Relaxed structures: Ga2Se3

In Ga2Se3, one Ga atom in 12 (4-fold site) was replaced by Zn, Ge or Pb. All runs used one cell of 30 atoms, in which the atoms and the lattice relaxed.

Zn substituting for Ga (4-fold site) in Ga2Se3 (C2/m), 1 in 12, relaxed in r2SCAN+D3(BJ):
30
Lattice="-6.7081 -5.4531 0.136 6.7081 -5.4531 -0.136 -0.9546 0 10.3028" pbc="T T T"
Ga 2.321 -5.494 0.646
Ga -4.41 -7.271 0.793
Se 4.765 -5.465 0.778
Ga -4.387 -3.595 0.782
Se -1.934 -7.271 0.916
Se -1.943 -3.624 0.914
Se 0.993 -9.105 2.612
Se 0.993 -5.436 2.612
Se 1.023 -1.818 2.64
Ga 1.845 -7.271 4.14
Ga 1.881 -3.651 4.184
Se -2.447 -1.818 4.231
Ga -4.827 -5.438 4.32
Se -2.389 -9.099 4.351
Se -2.389 -5.442 4.351
Se 1.457 -9.081 5.972
Se 1.457 -5.461 5.972
Ga 3.9 -5.493 5.988
Se 1.458 -1.818 5.981
Ga -2.808 -3.595 6.124
Ga -2.822 -7.271 6.157
Se -1.926 -1.818 7.612
Se -1.975 -9.094 7.697
Se -1.975 -5.447 7.697
Se 0.884 -7.271 9.424
Zn 3.451 -7.271 9.443
Se 0.978 -3.638 9.416
Se -5.73 -5.45 9.552
Ga 3.471 -3.664 9.551
Ga -3.237 -5.425 9.687

Zn substituting for Ga (4-fold site) in Ga2Se3 (C2/m), 1 in 12, relaxed in rVV10:
30
Lattice="-6.7436 -5.5796 0.1351 6.7436 -5.5796 -0.1351 -0.9574 0 10.3457" pbc="T T T"
Ga 2.289 -5.621 0.629
Ga -4.483 -7.439 0.778
Se 4.788 -5.593 0.834
Ga -4.454 -3.679 0.765
Se -1.95 -7.439 0.979
Se -1.955 -3.706 0.969
Se 0.895 -9.317 2.615
Se 0.895 -5.562 2.615
Se 0.921 -1.86 2.652
Ga 1.817 -7.439 4.151
Ga 1.853 -3.736 4.206
Se -2.462 -1.86 4.193
Se -2.399 -9.313 4.313
Ga -4.891 -5.563 4.341
Se -2.399 -5.566 4.313
Ga 3.956 -5.617 6.02
Se 1.459 -9.293 6.051
Se 1.459 -5.586 6.051
Se 1.472 -1.86 6.069
Ga -2.793 -7.439 6.179
Ga -2.788 -3.683 6.155
Se -1.836 -1.86 7.644
Se -1.876 -9.305 7.734
Se -1.876 -5.574 7.734
Se 0.9 -7.439 9.403
Se 0.988 -3.721 9.399
Zn 3.531 -7.439 9.503
Se -5.755 -5.578 9.534
Ga 3.54 -3.747 9.611
Ga -3.204 -5.552 9.746

Ge substituting for Ga (4-fold site) in Ga2Se3 (C2/m), 1 in 12, relaxed in r2SCAN+D3(BJ):
30
Lattice="-6.7671 -5.5242 0.1581 6.7671 -5.5242 -0.1581 -1.0021 0 10.0869" pbc="T T T"
Se 4.744 -5.594 0.659
Ga 2.24 -5.532 0.668
Ga -4.471 -7.366 0.816
Ga -4.527 -3.675 0.826
Se -2.023 -3.613 0.817
Se -1.983 -7.366 0.907
Se 0.964 -9.24 2.641
Se 0.964 -5.491 2.641
Se 1.005 -1.841 2.602
Se -2.497 -1.841 4.107
Se -2.443 -9.207 4.186
Ga 1.849 -7.366 4.179
Se -2.443 -5.524 4.186
Ga 1.884 -3.688 4.172
Ga -4.883 -5.519 4.33
Ga 4.011 -5.546 5.746
Ga -2.756 -3.661 5.904
Se 1.523 -1.841 5.913
Se 1.58 -9.185 5.965
Ga -2.798 -7.366 5.969
Se 1.58 -5.546 5.965
Se -1.743 -1.841 7.424
Se -1.97 -9.213 7.527
Se -1.97 -5.518 7.527
Ge 3.296 -7.366 9.029
Se 0.956 -3.684 9.195
Se 0.585 -7.366 9.34
Ga 3.436 -3.678 9.276
Se -5.811 -5.523 9.353
Ga -3.331 -5.529 9.434

Ge substituting for Ga (4-fold site) in Ga2Se3 (C2/m), 1 in 12, relaxed in rVV10:
30
Lattice="-6.7975 -5.6639 0.1534 6.7975 -5.6639 -0.1534 -0.999 0 10.1122" pbc="T T T"
Ga 2.217 -5.668 0.655
Ga -4.537 -7.552 0.788
Se 4.774 -5.709 0.769
Ga -4.581 -3.772 0.809
Se -2.023 -3.731 0.923
Se -1.992 -7.552 0.971
Se 0.85 -9.479 2.634
Se 0.85 -5.625 2.634
Se 0.903 -1.888 2.602
Se -2.536 -1.888 4.038
Se -2.458 -9.446 4.137
Se -2.458 -5.658 4.137
Ga 1.796 -7.552 4.185
Ga 1.846 -3.783 4.183
Ga -4.952 -5.656 4.336
Ga 4.065 -5.694 5.746
Ga -2.732 -3.746 5.9
Se 1.582 -9.415 6.027
Ga -2.768 -7.552 5.991
Se 1.582 -5.688 6.027
Se 1.526 -1.888 5.979
Se -1.64 -1.888 7.412
Se -1.87 -9.452 7.548
Se -1.87 -5.651 7.548
Ge 3.396 -7.552 9.113
Se 0.982 -3.78 9.16
Se 0.634 -7.552 9.287
Se -5.816 -5.659 9.314
Ga 3.521 -3.775 9.338
Ga -3.277 -5.664 9.491

Pb substituting for Ga (4-fold site) in Ga2Se3 (C2/m), 1 in 12, relaxed in r2SCAN+D3(BJ):
30
Lattice="-6.8713 -5.5401 0.2116 6.8713 -5.5401 -0.2116 -1.0953 0 10.1705" pbc="T T T"
Se 4.685 -5.68 0.541
Ga -4.568 -7.387 0.796
Ga 2.282 -5.536 0.773
Se -2.187 -3.553 0.753
Se -2.118 -7.387 0.97
Ga -4.59 -3.697 0.985
Se 1.051 -1.847 2.562
Se 1.006 -9.332 2.812
Se 1.006 -5.442 2.812
Se -2.614 -1.847 3.935
Ga 2.02 -3.589 4.112
Ga 1.917 -7.387 4.238
Se -2.416 -9.196 4.306
Ga -4.851 -5.644 4.324
Se -2.416 -5.577 4.306
Ga 4.172 -5.596 5.628
Ga -2.7 -3.637 5.84
Se 1.592 -1.847 5.881
Se 1.752 -5.599 6.08
Ga -2.82 -7.387 6.209
Se -5.119 -3.635 6.291
Se -1.647 -1.847 7.196
Se -2.106 -9.258 7.701
Se -2.106 -5.515 7.701
Pb 2.704 -7.387 8.376
Se 0.84 -3.732 9.294
Ga 3.358 -3.711 9.386
Se -6.031 -5.502 9.505
Ga -3.513 -5.522 9.598
Se 0.116 -7.387 9.855

Pb substituting for Ga (4-fold site) in Ga2Se3 (C2/m), 1 in 12, relaxed in rVV10:
30
Lattice="-6.8472 -5.6767 0.2348 6.8472 -5.6767 -0.2348 -1.1226 0 10.2745" pbc="T T T"
Se 4.694 -5.821 0.594
Ga -4.603 -7.569 0.788
Ga 2.229 -5.67 0.769
Se -2.154 -3.64 0.829
Se -2.103 -7.569 1.045
Ga -4.618 -3.791 1.004
Se 0.921 -1.892 2.552
Se 0.89 -9.579 2.834
Se 0.89 -5.559 2.834
Se -2.633 -1.892 3.936
Ga 1.965 -3.657 4.11
Se -2.392 -9.424 4.32
Ga 1.834 -7.569 4.29
Ga -4.882 -5.804 4.345
Se -2.392 -5.714 4.32
Ga 4.173 -5.736 5.655
Ga -2.674 -3.725 5.89
Se 1.564 -1.892 5.947
Se 1.711 -5.733 6.175
Ga -2.772 -7.569 6.307
Se -5.136 -3.728 6.41
Se -1.565 -1.892 7.256
Se -2.01 -9.492 7.802
Se -2.01 -5.646 7.802
Pb 2.696 -7.569 8.461
Se 0.801 -3.827 9.336
Ga 3.381 -3.809 9.502
Se -6.046 -5.634 9.571
Ga -3.466 -5.652 9.736
Se 0.022 -7.569 9.934
